Monoclinic Ag2P2Te5S from first principles

Ag2P2Te5S was built from AgPS3 (C2/m) by replacing 83.3% of the S by Te in an ordered pattern.

How was it computed?
The geometry is from PBE (VASP, 450 eV cutoff) under symmetry constraints. Values from the machine-learned potential PET-OMat-S follow a separate relaxation.

Computing times, on virtual CPUs of a shared server
Method | k-points | One run
PBE (VASP) | 6×6×5 | not given
r2SCAN (GPAW) | 6×6×5 | 5.5 min on 8 CPUs
PET-OMat-S | n/a | under 1 s on 1 CPU
One run is the wall time to compute the 10-atom cell from scratch, at fixed geometry with those k-points, plus any analysis of its bands, orbitals and charges, which differs between methods.

An atom moved by 0.8 Å as the cell relaxed, so its bonds may not be those that it was built with. The cell's proportions changed by 29% as it relaxed. The formation energy's elemental references include orthorhombic P and the S8 molecule.

What does the calculation predict?
Formation energy (eV/atom): PBE gives 0.046, PET-OMat-S gives 0.036
Volume per atom (Å³): PBE gives 29.10, PET-OMat-S gives 28.96
Bulk modulus (GPa): PET-OMat-S gives 22

It has no band gap in PBE.

What is known of its stability?
At 0 K, local-orbital PBE+D3 in the program CP2K finds no imaginary vibration at the zone centre, though PET-OMat-S finds a vibration that is very soft or unstable. In PBE it is unstable against its elements.

Where are the atoms?
{"space_group": "C2 (No. 5)", "abc_angstrom": [12.06, 7.835, 7.489], "angles": [90, 124.67, 90], "sites": [["P", "4c", 0.346, 0.0149, 0.4158], ["Te", "4c", 0.2123, 0.4772, 0.3007], ["Te", "2b", 0, 0.7854, 0.5], ["S", "2b", 0, 0.333, 0.5], ["Te", "4c", 0.1716, 0.9725, 0.0164], ["Ag", "2a", 0, 0.2399, 0], ["Ag", "2a", 0, 0.7125, 0]]}

Ag has 4 Te at 2.86 to 2.92 Å.